Relaxed structures: NaCu3S2

In NaCu3S2, every Na atom was replaced by Li, K or Ag. Each began in the structure of NaCu3S2, and the atoms and the lattice relaxed within its symmetry.

NaCu3S2 (R-3m), unstable to distortion according to a learned potential, relaxed in PBEsol (GPAW):
{"group": "R-3m", "cell": {"a": 3.877, "c": 22.469}, "sites": [["Cu", "3b", 0, 0, 0.5], ["Cu", "6c", 0, 0, 0.1226], ["Na", "3a", 0, 0, 0], ["S", "6c", 0, 0, 0.2423]]}

NaCu3S2 (R-3m), unstable to distortion according to a learned potential, relaxed in optB88-vdW (SIESTA):
{"group": "R-3m", "cell": {"a": 3.964, "c": 22.322}, "sites": [["Cu", "3a", 0, 0, 0], ["Cu", "6c", 0, 0, 0.3748], ["Na", "3b", 0, 0, 0.5], ["S", "6c", 0, 0, 0.2544]]}

KCu3S2 (R-3m), unstable to distortion according to a learned potential, relaxed in r2SCAN (VASP):
{"group": "R-3m", "cell": {"a": 3.966, "c": 23.894}, "sites": [["Cu", "3a", 0, 0, 0], ["Cu", "6c", 0, 0, 0.3711], ["K", "3b", 0, 0, 0.5], ["S", "6c", 0, 0, 0.2641]]}

KCu3S2 (R-3m), unstable to distortion according to a learned potential, relaxed in PBEsol (GPAW):
{"group": "R-3m", "cell": {"a": 3.935, "c": 23.838}, "sites": [["Cu", "3b", 0, 0, 0.5], ["Cu", "6c", 0, 0, 0.1277], ["K", "3a", 0, 0, 0], ["S", "6c", 0, 0, 0.2358]]}

KCu3S2 (R-3m), unstable to distortion according to a learned potential, relaxed in optB88-vdW (SIESTA):
{"group": "R-3m", "cell": {"a": 4.022, "c": 23.882}, "sites": [["Cu", "3a", 0, 0, 0], ["Cu", "6c", 0, 0, 0.3704], ["K", "3b", 0, 0, 0.5], ["S", "6c", 0, 0, 0.2617]]}

AgCu3S2 (R-3m), unstable to distortion according to a learned potential, relaxed in PBEsol (GPAW):
{"group": "R-3m", "cell": {"a": 3.846, "c": 21.568}, "sites": [["Ag", "3a", 0, 0, 0], ["Cu", "3b", 0, 0, 0.5], ["Cu", "6c", 0, 0, 0.1188], ["S", "6c", 0, 0, 0.2481]]}

AgCu3S2 (R-3m), unstable to distortion according to a learned potential, relaxed in optB88-vdW (SIESTA):
{"group": "R-3m", "cell": {"a": 3.956, "c": 21.632}, "sites": [["Ag", "3b", 0, 0, 0.5], ["Cu", "3a", 0, 0, 0], ["Cu", "6c", 0, 0, 0.3774], ["S", "6c", 0, 0, 0.251]]}

AgCu3S2 (R-3m), held on the lattice of NaCu3S2, relaxed in r2SCAN (VASP):
{"group": "R-3m", "cell": {"a": 3.887, "c": 22.451}, "sites": [["Ag", "3b", 0, 0, 0.5], ["Cu", "3a", 0, 0, 0], ["Cu", "6c", 0, 0, 0.3843], ["S", "6c", 0, 0, 0.2557]]}

AgCu3S2 (R-3m), held on the lattice of NaCu3S2, relaxed in PBEsol (GPAW):
{"group": "R-3m", "cell": {"a": 3.876, "c": 22.477}, "sites": [["Ag", "3a", 0, 0, 0], ["Cu", "3b", 0, 0, 0.5], ["Cu", "6c", 0, 0, 0.1156], ["S", "6c", 0, 0, 0.2454]]}

AgCu3S2 (R-3m), held on the lattice of NaCu3S2, relaxed in optB88-vdW (SIESTA):
{"group": "R-3m", "cell": {"a": 3.962, "c": 22.335}, "sites": [["Ag", "3a", 0, 0, 0], ["Cu", "3b", 0, 0, 0.5], ["Cu", "6c", 0, 0, 0.1201], ["S", "6c", 0, 0, 0.2474]]}
